Relaxed structures: Sc3InN4

Biaxial strain was applied to Sc3InN4 in the (001) plane. Positive strain is tensile. The atoms and the rest of the lattice relaxed, so that the only stress is the imposed one.

Sc3InN4 (I4/mmm), -1% biaxial strain in the (001) plane, relaxed in PBEsol (Quantum ESPRESSO):
{"group": "I4/mmm", "cell": {"a": 4.466, "c": 9.121}, "sites": [["In", "2b", 0, 0, 0.5], ["N", "4c", 0, 0.5, 0], ["N", "4e", 0, 0, 0.2395], ["Sc", "2a", 0, 0, 0], ["Sc", "4d", 0, 0.5, 0.25]]}

Sc3InN4 (I4/mmm), +1% biaxial strain in the (001) plane, relaxed in PBEsol (Quantum ESPRESSO):
{"group": "I4/mmm", "cell": {"a": 4.556, "c": 8.997}, "sites": [["In", "2b", 0, 0, 0.5], ["N", "4c", 0, 0.5, 0], ["N", "4e", 0, 0, 0.2408], ["Sc", "2a", 0, 0, 0], ["Sc", "4d", 0, 0.5, 0.25]]}

Sc3InN4 (I4/mmm), +2% biaxial strain in the (001) plane, relaxed in PBEsol (Quantum ESPRESSO):
{"group": "I4/mmm", "cell": {"a": 4.601, "c": 8.941}, "sites": [["In", "2b", 0, 0, 0.5], ["N", "4c", 0, 0.5, 0], ["N", "4e", 0, 0, 0.2414], ["Sc", "2a", 0, 0, 0], ["Sc", "4d", 0, 0.5, 0.25]]}

Sc3InN4 (I4/mmm), +2% biaxial strain in the (001) plane, other dimensions held, relaxed in PBEsol (Quantum ESPRESSO):
{"group": "I4/mmm", "cell": {"a": 4.601, "c": 9.057}, "sites": [["In", "2b", 0, 0, 0.5], ["N", "4c", 0, 0.5, 0], ["N", "4e", 0, 0, 0.2408], ["Sc", "2a", 0, 0, 0], ["Sc", "4d", 0, 0.5, 0.25]]}
